Relaxed structures: Ta2O5

One point defect at a time was put into strained Ta2O5: O vacancy (site 1 of 3); O vacancy (site 2 of 3); Ta vacancy. The perfect cell has 28 atoms. Its lattice was held, and the atoms relaxed.

Ta2O5 (Cmmm), under -1% of biaxial strain in the (001) plane, relaxed in PBEsol (VASP):
{"group": "Cmmm", "cell": {"a": 3.807, "b": 12.887, "c": 3.87}, "sites": [["O", "2b", 0, 0.5, 0], ["O", "4i", 0, 0.1851, 0], ["O", "4j", 0, 0.3505, 0.5], ["Ta", "4i", 0, 0.3537, 0]]}

A neutral O vacancy (site 1 of 3) in Ta2O5 (Cmmm), under -1% of biaxial strain in the (001) plane, 28-atom cell, spin-polarized, relaxed in PBEsol (VASP):
27
Lattice="0 0 7.7393 6.7189 0.0001 3.8696 -2.1571 7.3019 -3.8696" pbc="T T T"
O -0.402 6.828 -1.935
Ta 0.475 3.128 0.002
O -0.551 4.807 -0.032
Ta -0.589 6.774 0.001
O 0.494 1.138 0.066
O 4.03 6.171 0.197
O 0.489 3.149 1.935
O 4.117 4.02 1.935
O -0.749 6.758 1.935
O 4.03 6.171 3.672
Ta 5.173 0.547 3.809
O 0.494 1.138 3.804
Ta 0.475 3.128 3.868
O 2.264 3.696 3.937
Ta 4.084 4.208 3.869
O -0.551 4.807 3.901
Ta -0.589 6.774 3.868
O 5.07 2.463 4.007
O 3.395 0.052 4.088
O 0.363 3.007 5.804
O 4.134 4.335 5.804
O 3.395 0.052 7.521
O 5.07 2.463 7.601
O 2.264 3.696 7.672
Ta 4.084 4.208 7.74
Ta 5.173 0.547 7.799
O 5.175 0.313 9.674

A neutral O vacancy (site 2 of 3) in Ta2O5 (Cmmm), under -1% of biaxial strain in the (001) plane, 28-atom cell, relaxed in PBEsol (VASP):
27
Lattice="0 0 7.7393 6.7189 0.0001 3.8696 -2.1571 7.3019 -3.8696" pbc="T T T"
O -0.683 6.753 -1.935
O 0.5 1.133 0
Ta 0.502 3.099 0
O -0.509 4.803 0
Ta -0.633 6.767 0
O 1.194 7.266 0
O 0.458 3.112 1.937
O 4.194 4.091 1.924
O -0.683 6.753 1.935
Ta 5.16 0.524 3.87
O 0.497 1.173 3.87
O 5.128 2.501 3.87
Ta 0.471 3.122 3.87
O 2.275 3.777 3.87
Ta 4.105 4.189 3.87
O -0.546 4.794 3.87
O 4.012 6.167 3.87
Ta -0.613 6.769 3.87
O 5.156 0.657 5.817
O 0.458 3.112 5.802
O 4.194 4.091 5.816
O 3.303 0.157 7.739
Ta 5.155 0.59 7.739
O 2.373 3.422 7.739
Ta 4.134 4.123 7.739
O 4.001 6.125 7.739
O 5.156 0.657 9.662
